Relaxed structures: TiTaAl2

In TiTaAl2, every Al atom was replaced by Si, Ge or Ru. Each began in the structure of TiTaAl2, and the atoms and the lattice relaxed within its symmetry.

TiTaAl2 (P4/mmm), relaxed in r2SCAN (our DFT code):
{"group": "P4/mmm", "cell": {"a": 2.821, "c": 8.202}, "sites": [["Al", "2g", 0, 0, 0.2527], ["Ta", "1c", 0.5, 0.5, 0], ["Ti", "1d", 0.5, 0.5, 0.5]]}

TiTaSi2 (P4/mmm), unstable to distortion according to a learned potential, relaxed in PBEsol (our DFT code):
{"group": "P4/mmm", "cell": {"a": 2.802, "c": 7.487}, "sites": [["Si", "2g", 0, 0, 0.2564], ["Ta", "1c", 0.5, 0.5, 0], ["Ti", "1d", 0.5, 0.5, 0.5]]}

TiTaSi2 (P4/mmm), unstable to distortion according to a learned potential, relaxed in LDA (VASP):
{"group": "P4/mmm", "cell": {"a": 2.786, "c": 7.454}, "sites": [["Si", "2g", 0, 0, 0.2569], ["Ta", "1c", 0.5, 0.5, 0], ["Ti", "1d", 0.5, 0.5, 0.5]]}

TiTaGe2 (P4/mmm), unstable to distortion according to a learned potential, relaxed in r2SCAN (our DFT code):
{"group": "P4/mmm", "cell": {"a": 2.925, "c": 7.52}, "sites": [["Ge", "2g", 0, 0, 0.2559], ["Ta", "1c", 0.5, 0.5, 0], ["Ti", "1d", 0.5, 0.5, 0.5]]}

TiTaGe2 (P4/mmm), unstable to distortion according to a learned potential, relaxed in PBEsol (our DFT code):
{"group": "P4/mmm", "cell": {"a": 2.916, "c": 7.437}, "sites": [["Ge", "2g", 0, 0, 0.2564], ["Ta", "1c", 0.5, 0.5, 0], ["Ti", "1d", 0.5, 0.5, 0.5]]}

TiTaGe2 (P4/mmm), unstable to distortion according to a learned potential, relaxed in LDA (VASP):
{"group": "P4/mmm", "cell": {"a": 2.899, "c": 7.407}, "sites": [["Ge", "2g", 0, 0, 0.2573], ["Ta", "1c", 0.5, 0.5, 0], ["Ti", "1d", 0.5, 0.5, 0.5]]}

TiTaRu2 (P4/mmm), relaxed in LDA (VASP):
{"group": "P4/mmm", "cell": {"a": 3.044, "c": 6.26}, "sites": [["Ru", "2g", 0, 0, 0.2613], ["Ta", "1c", 0.5, 0.5, 0], ["Ti", "1d", 0.5, 0.5, 0.5]]}

TiTaSi2 (P4/mmm), held on the lattice of TiTaAl2, relaxed in r2SCAN (our DFT code):
{"group": "P4/mmm", "cell": {"a": 2.822, "c": 8.201}, "sites": [["Si", "2g", 0, 0, 0.2525], ["Ta", "1c", 0.5, 0.5, 0], ["Ti", "1d", 0.5, 0.5, 0.5]]}

TiTaSi2 (P4/mmm), held on the lattice of TiTaAl2, relaxed in PBEsol (our DFT code):
{"group": "P4/mmm", "cell": {"a": 2.807, "c": 8.165}, "sites": [["Si", "2g", 0, 0, 0.2531], ["Ta", "1c", 0.5, 0.5, 0], ["Ti", "1d", 0.5, 0.5, 0.5]]}

TiTaSi2 (P4/mmm), held on the lattice of TiTaAl2, relaxed in LDA (VASP):
{"group": "P4/mmm", "cell": {"a": 2.786, "c": 8.104}, "sites": [["Si", "2g", 0, 0, 0.2539], ["Ta", "1c", 0.5, 0.5, 0], ["Ti", "1d", 0.5, 0.5, 0.5]]}
